TiW6Ga (Amm2)

TiW6Ga was built from TiNb6Ga (Amm2) by replacing Nb by W.

We optimised the atoms and lattice with plane-wave r2SCAN in our DFT code, keeping the symmetry. For comparison we relaxed it with PBEsol (our DFT code).

Computing times, on virtual CPUs of a shared AMD EPYC server
Method | k-points | One run
r2SCAN (our DFT code) | 11×6×6 | 94 s on 1 CPU
PBEsol (our DFT code) | 11×6×6 | 56 s on 1 CPU
rMS-RPBEl (VASP) | 11×6×6 | not given
r2SCAN+SOC (our DFT code) | 11×6×6 | 2.2 min on 2 CPUs
HSE06 (our DFT code) | 9×5×5 | 83 s on 4 CPUs
HSE03+SOC (our DFT code) | 9×5×5 | 3.3 min on 16 CPUs
One run is the wall time to compute the 8-atom cell from scratch, at fixed geometry with those k-points, plus any analysis of its bands, orbitals and charges, which differs between methods.

The resistivity is only the part that phonons cause in a perfect, ordered crystal, by the Boltzmann equation with harmonic phonons and no thermal expansion. In tests, half of 74 compounds measured 1.1 to 2 times r2SCAN's value, or 1.2 to 2.1 times PBEsol's, in part from their defects. A quarter measured more, carbides often several times as much, and a few about a third less than was computed. Spin-orbit coupling is left out, and can matter with W: in tests with Ta, W, Re, Ir and Pt, leaving it out put the resistivity 4 to 36% low. The mean over directions is the inverse of the mean conductivity, and is near a polycrystal's value.

data_TiW6Ga
_symmetry_space_group_name_H-M 'Amm2'
_symmetry_Int_Tables_number 38
_cell_length_a 3.19
_cell_length_b 8.924
_cell_length_c 8.875
_cell_angle_alpha 90
_cell_angle_beta 90
_cell_angle_gamma 90
loop_
_atom_site_label
_atom_site_fract_x
_atom_site_fract_y
_atom_site_fract_z
Ti1 0 0 0.9987
Ga1 0.5 0 0.2528
W1 0 0 0.5052
W2 0.5 0 0.7504
W3 0 0.2514 0.2525
W4 0.5 0.2469 0.5

At 0 K, r2SCAN finds no imaginary vibration in a supercell of 128 atoms. In r2SCAN it is unstable against its elements.

Formation energy (eV/atom): r2SCAN gives 0.026, PBEsol gives 0.016
Volume per atom (Å³): r2SCAN gives 15.79, PBEsol gives 15.55
Resistivity from phonons at 300 K (mean over directions), in μΩ cm: r2SCAN gives 73.3, PBEsol gives 71.7
Bulk modulus (GPa): PBEsol gives 259

It has no band gap in r2SCAN, and the states at the Fermi level are mainly W d. It has none in HSE06 or HSE03+SOC either.